Relaxed structures: Lu4AlNbO10

Biaxial strain was applied to Lu4AlNbO10 in the (001) plane. Positive strain is tensile. Indices refer to the conventional cell of the ordered crystal (Cc). The atoms and the rest of the lattice relaxed, so that the only stress is the imposed one.

Lu4AlNbO10 (Cc), +1.5% biaxial strain in the (001) plane, relaxed in PBE:
{"group": "Cc", "cell": {"a": 15.081, "b": 6.957, "c": 10.59, "beta": 121.87}, "sites": [["Al", "4a", 0.3144, 0.3916, 0.6826], ["Lu", "4a", 0.0431, 0.2814, 0.4898], ["Lu", "4a", 0.1444, 0.3741, 0.85], ["Lu", "4a", 0.3674, 0.123, 0.1556], ["Lu", "4a", 0.4468, 0.2889, 0.4991], ["Nb", "4a", 0.1907, 0.1113, 0.3242], ["O", "4a", 0.0102, 0.4, 0.8998], ["O", "4a", 0.0851, 0.0277, 0.1402], ["O", "4a", 0.125, 0.3129, 0.3575], ["O", "4a", 0.2004, 0.3367, 0.6906], ["O", "4a", 0.2013, 0.0861, 0.9478], ["O", "4a", 0.2975, 0.4134, 0.0633], ["O", "4a", 0.3036, 0.1702, 0.304], ["O", "4a", 0.3532, 0.1974, 0.6043], ["O", "4a", 0.4227, 0.4466, 0.8655], ["O", "4a", 0.4941, 0.1136, 0.1256]]}

Lu4AlNbO10 (Cc), +3% biaxial strain in the (001) plane, relaxed in PBE:
{"group": "Cc", "cell": {"a": 15.304, "b": 7.059, "c": 10.547, "beta": 122.46}, "sites": [["Al", "4a", 0.3127, 0.3908, 0.6815], ["Lu", "4a", 0.041, 0.2902, 0.4863], ["Lu", "4a", 0.1448, 0.3706, 0.8505], ["Lu", "4a", 0.3673, 0.1246, 0.1549], ["Lu", "4a", 0.4457, 0.2982, 0.4979], ["Nb", "4a", 0.1931, 0.1192, 0.3266], ["O", "4a", 0.0081, 0.3987, 0.9025], ["O", "4a", 0.0885, 0.0367, 0.1407], ["O", "4a", 0.1262, 0.3176, 0.3584], ["O", "4a", 0.1986, 0.3419, 0.6882], ["O", "4a", 0.2043, 0.085, 0.9449], ["O", "4a", 0.2975, 0.4133, 0.0647], ["O", "4a", 0.3033, 0.1755, 0.3029], ["O", "4a", 0.3527, 0.1987, 0.6039], ["O", "4a", 0.422, 0.4408, 0.8668], ["O", "4a", 0.4942, 0.1287, 0.1292]]}

Lu4AlNbO10 (Cc), +4.5% biaxial strain in the (001) plane, relaxed in PBE:
{"group": "Cc", "cell": {"a": 15.527, "b": 7.162, "c": 10.554, "beta": 122.6}, "sites": [["Al", "4a", 0.3155, 0.3778, 0.6762], ["Lu", "4a", 0.0322, 0.3202, 0.4812], ["Lu", "4a", 0.1676, 0.3765, 0.8465], ["Lu", "4a", 0.3742, 0.1351, 0.1611], ["Lu", "4a", 0.4277, 0.3349, 0.4926], ["Nb", "4a", 0.1904, 0.1282, 0.3276], ["O", "4a", 0.0101, 0.3446, 0.6611], ["O", "4a", 0.0819, 0.0577, 0.1444], ["O", "4a", 0.1308, 0.3237, 0.3742], ["O", "4a", 0.1994, 0.3557, 0.6758], ["O", "4a", 0.2185, 0.0976, 0.9375], ["O", "4a", 0.2843, 0.2226, 0.2845], ["O", "4a", 0.3191, 0.4375, 0.0629], ["O", "4a", 0.352, 0.1832, 0.6019], ["O", "4a", 0.4195, 0.4101, 0.8661], ["O", "4a", 0.4767, 0.0994, 0.4062]]}

Lu4AlNbO10 (Cc), +4.5% biaxial strain in the (001) plane, other dimensions held, relaxed in PBE:
{"group": "Cc", "cell": {"a": 15.527, "b": 7.162, "c": 10.769, "beta": 122.5}, "sites": [["Al", "4a", 0.3172, 0.3797, 0.6765], ["Lu", "4a", 0.0333, 0.3228, 0.4834], ["Lu", "4a", 0.1693, 0.3761, 0.8446], ["Lu", "4a", 0.3746, 0.1321, 0.1601], ["Lu", "4a", 0.4265, 0.333, 0.4886], ["Nb", "4a", 0.1887, 0.1296, 0.3285], ["O", "4a", 0.0109, 0.3496, 0.6601], ["O", "4a", 0.0791, 0.064, 0.1485], ["O", "4a", 0.132, 0.3267, 0.3782], ["O", "4a", 0.2009, 0.355, 0.6767], ["O", "4a", 0.2186, 0.0972, 0.9358], ["O", "4a", 0.2823, 0.2229, 0.2861], ["O", "4a", 0.3186, 0.4334, 0.0646], ["O", "4a", 0.3527, 0.186, 0.601], ["O", "4a", 0.4203, 0.4093, 0.8654], ["O", "4a", 0.4749, 0.0991, 0.4019]]}
